Monoclinic IrCuF6 from first principles

IrCuF6 was derived from CoCuF6 (C2/m) by replacing Co by Ir.

rVV10: plane-wave DFT (our DFT code), gave the structure
PBEsol+SOC: plane-wave DFT (VASP), at the rVV10 geometry
r2SCAN+rVV10: meta-GGA DFT (our DFT code), relaxed for itself

Computing times, on virtual CPUs of a shared AMD EPYC server
Method | k-points | One run
rVV10 (our DFT code) | 9×9×8 | 2 min on 1 CPU
PBEsol+SOC (VASP) | 9×9×8 | not given
r2SCAN+rVV10 (our DFT code) | 9×9×8 | 60 s on 2 CPUs
HSE06 (our DFT code) | 7×7×7 | 62 s on 8 CPUs
HISS (our DFT code) | 5×5×5 | 92 s on 2 CPUs
One run is the wall time to compute the 8-atom cell from scratch, at fixed geometry with those k-points, plus any analysis of its bands, orbitals and charges, which differs between methods.

A machine-learned potential finds that this structure, once disturbed, distorts and gains at least 12 meV per atom. Bulk IrCuF6 was computed with parallel spins. At its relaxed geometry under rVV10, the lower of two antiparallel starts ends within 15 meV per magnetic atom, so the true order is left open. The geometry comes from the rVV10 functional, which tends to make lattice constants too large, by up to about 3%.

data_IrCuF6
_symmetry_space_group_name_H-M 'C2/m'
_symmetry_Int_Tables_number 12
_cell_length_a 5.202
_cell_length_b 8.187
_cell_length_c 5.196
_cell_angle_alpha 90
_cell_angle_beta 106.66
_cell_angle_gamma 90
loop_
_atom_site_label
_atom_site_fract_x
_atom_site_fract_y
_atom_site_fract_z
F1 0.2674 0 0.7301
F2 0.2519 0.1542 0.25
Ir1 0 0.5 0.5
Cu1 0 0 0

Property | Method and value
Band gap (eV) | rVV10 gives 0.00, PBEsol+SOC gives 0.00, r2SCAN+rVV10 gives 0.40
Formation energy (eV/atom) | rVV10 gives −1.551, r2SCAN+rVV10 gives −1.689
Spin moment per atom (μB) | rVV10 gives 0.25, PBEsol+SOC gives 0.16, r2SCAN+rVV10 gives 0.25
Volume per atom (Å³) | rVV10 gives 13.25, r2SCAN+rVV10 gives 12.48
Bulk modulus (GPa) | rVV10 gives 36

It has no band gap in rVV10, and the states at the Fermi level are mainly Ir d, F p and Cu d.

At 0 K, rVV10 finds no imaginary vibration at the zone centre, though r2SCAN+rVV10 finds it unstable, with imaginary vibration at the zone centre (down to 303i cm⁻¹).